Computed properties of Ti4CrMoFe2 (P4/mmm)

Ti4CrMoFe2 was built from Ti2CrCo (P4/mmm) by making a 1 + 1 superlattice of Cr and Mo (110) planes, then replacing Co by Fe.

r2SCAN: meta-GGA DFT (our DFT code), gave the structure
PBEsol: plane-wave DFT (our DFT code), relaxed for itself
PET-OMat-S: machine-learned potential, relaxed for itself

Computing times, on virtual CPUs of a shared AMD EPYC server
Method | k-points | One run
r2SCAN (our DFT code) | 9×9×6 | 54 s on 1 CPU
PBEsol (our DFT code) | 9×9×6 | 34 s on 1 CPU
LAK (VASP) | 9×9×6 | not given
MS-B86bl (VASP) | 9×9×6 | not given
PET-OMat-S | n/a | under 1 s on 1 CPU
One run is the wall time to compute the 8-atom cell from scratch, at fixed geometry with those k-points, plus any analysis of its bands, orbitals and charges, which differs between methods.

The properties listed below are for a state with no moment on Cr or Fe. The density of states is a broadened average over interpolated bands, and can be 20% or more from the value at the Fermi level itself. A review of the runs doubts the formation energy and density of states from r2SCAN (our DFT code), LAK (VASP) and MS-B86bl (VASP), as a missing or small moment may come from starting with too little spin, or none.

The crystal is tetragonal (P4/mmm). Its primitive cell in JSON:
{"lattice_angstrom": [[0.0, 4.2286, 0.0], [0.0, 0.0, 4.2286], [6.1486, 0.0, 0.0]], "species": ["Ti", "Ti", "Ti", "Ti", "Mo", "Cr", "Fe", "Fe"], "fractional": [[0.0, 0.0, 0.7383], [0.5, 0.5, 0.7383], [0.0, 0.0, 0.2617], [0.5, 0.5, 0.2617], [0.5, 0.0, 0.0], [0.0, 0.5, 0.0], [0.5, 0.0, 0.5], [0.0, 0.5, 0.5]]}

At 0 K, PBEsol finds no imaginary vibration at the zone centre.

Property | Method and value
Formation energy (eV/atom) | r2SCAN gives −0.022, PBEsol gives −0.205, PET-OMat-S gives −0.192
Volume per atom (Å³) | r2SCAN gives 13.74, PBEsol gives 13.42, PET-OMat-S gives 14.10
Bulk modulus (GPa) | r2SCAN gives 188, PBEsol gives 193, PET-OMat-S gives 153
Density of states at E_F (states/eV per atom) | r2SCAN gives 0.96, PBEsol gives 0.93
Shear modulus (GPa) | r2SCAN gives 73, PBEsol gives 75, PET-OMat-S gives 66
Debye temperature from elasticity (K) | r2SCAN gives 456, PBEsol gives 460, PET-OMat-S gives 434

It has no band gap in r2SCAN.